Relaxed structures: SrNi4In2

Films of SrNi4In2 were cut with (100) or (101) faces. Each has the bulk's composition, and bare surfaces. Indices refer to the conventional cell of the ordered crystal (I4/mcm). The in-plane lattice was held at the bulk's, and all atoms relaxed.

The (100) surface of SrNi4In2 (I4/mcm), 7.8 Å film, relaxed in r2SCAN:
28
Lattice="7.8899 0 0 0 7.8149 0 0 0 19.5737" pbc="T T F"
In 1.29 0 6.412
In 6.6 3.907 6.412
Ni 6.967 1.212 6.953
Ni 0.923 2.695 6.953
Ni 0.923 5.12 6.953
Ni 6.967 6.603 6.953
Sr 3.945 1.954 7.737
Sr 3.945 5.861 7.737
Ni 0.968 1.222 8.799
Ni 6.921 2.686 8.799
Ni 6.921 5.129 8.799
Ni 0.968 6.593 8.799
In 6.532 0 9.191
In 1.358 3.907 9.191
In 2.587 0 10.383
In 5.303 3.907 10.383
Ni 4.913 1.222 10.774
Ni 2.976 2.686 10.774
Ni 2.976 5.129 10.774
Ni 4.913 6.593 10.774
Sr 0 1.954 11.837
Sr 0 5.861 11.837
Ni 3.022 1.212 12.621
Ni 4.868 2.695 12.621
Ni 4.868 5.12 12.621
Ni 3.022 6.603 12.621
In 5.235 0 13.161
In 2.655 3.907 13.161

The (100) surface of SrNi4In2 (I4/mcm), 7.8 Å film, relaxed in PBEsol:
28
Lattice="7.8018 0 0 0 7.7969 0 0 0 19.5737" pbc="T T F"
In 1.287 0 6.448
In 6.515 3.898 6.448
Ni 6.878 1.211 6.959
Ni 0.924 2.687 6.959
Ni 0.924 5.11 6.959
Ni 6.878 6.585 6.959
Sr 3.901 1.949 7.773
Sr 3.901 5.848 7.773
Ni 0.979 1.233 8.816
Ni 6.823 2.665 8.816
Ni 6.823 5.132 8.816
Ni 0.979 6.564 8.816
In 6.475 0 9.192
In 1.327 3.898 9.192
In 2.574 0 10.381
In 5.228 3.898 10.381
Ni 4.88 1.233 10.757
Ni 2.922 2.665 10.757
Ni 2.922 5.132 10.757
Ni 4.88 6.564 10.757
Sr 0 1.949 11.8
Sr 0 5.848 11.8
Ni 2.977 1.211 12.615
Ni 4.825 2.687 12.615
Ni 4.825 5.11 12.615
Ni 2.977 6.585 12.615
In 5.188 0 13.126
In 2.614 3.898 13.126
